Tetragonal TiRu4Al3 from first principles

The starting structure is a calculated one from the Alexandria database (agm005979851).

How was it computed?
r2SCAN: meta-GGA DFT (our DFT code), gave the structure
HSE06: hybrid DFT (our DFT code), relaxed for itself
PBEsol: plane-wave DFT (our DFT code), relaxed for itself
MACE-MPA-0: machine-learned potential, relaxed for itself

Computing times, on virtual CPUs of a shared AMD EPYC server
Method | k-points | One run
r2SCAN (our DFT code) | 9×9×9 | 40 s on 1 CPU
r2SCAN (VASP) | 9×9×9 | not given
PBEsol (our DFT code) | 9×9×9 | 29 s on 1 CPU
r2SCAN+SOC (our DFT code) | 9×9×9 | 98 s on 4 CPUs
HSEsol (our DFT code) | 7×7×7 | 43 s on 4 CPUs
HSE06 (our DFT code) | 7×7×7 | 48 s on 4 CPUs
MACE-MPA-0 | n/a | under 1 s on 1 CPU
One run is the wall time to compute the 8-atom cell from scratch, at fixed geometry with those k-points, plus any analysis of its bands, orbitals and charges, which differs between methods.

HSE06 tends to make a metal's bands too wide and its moments too large, so a GGA is often nearer to measurement. The density of states is a broadened average over interpolated bands, and can be 20% or more from the value at the Fermi level itself.

Where are the atoms?
The crystal is tetragonal (I4/mmm). Its primitive cell in POSCAR format:
TiRu4Al3
1.0
-4.2556 0 0
0 4.2556 0
2.1278 -2.1278 -5.9874
Al Ti Ru
3 1 4
Direct
0.5 0.5 0
0.7495 0.7495 0.4991
0.2505 0.2505 0.5009
0 0 0
0.8725 0.3725 0.7449
0.1275 0.6275 0.2551
0.3725 0.8725 0.7449
0.6275 0.1275 0.2551

What does the calculation predict?
Property | r2SCAN | HSE06 | PBEsol | MACE-MPA-0
Formation energy (eV/atom) | −0.793 | −0.913 | −0.701 | −0.727
Volume per atom (Å³) | 13.55 | 13.40 | 13.42 | 13.93
Bulk modulus (GPa) | n/a | 230 | 224 | 198
Density of states at E_F (states/eV per atom) | 0.72 | 0.56 | 0.75 | n/a
Shear modulus (GPa) | n/a | 119 | 110 | 117
Debye temperature from elasticity (K) | n/a | 531 | 510 | 527
Highest phonon at Γ (cm⁻¹) | 353 | 364 | 356 | 324

It has no band gap in r2SCAN, and the states at the Fermi level are mainly Ru d. It has none in HSEsol or HSE06 either.

What is known of its stability?
At 0 K, r2SCAN finds no imaginary vibration at the zone centre.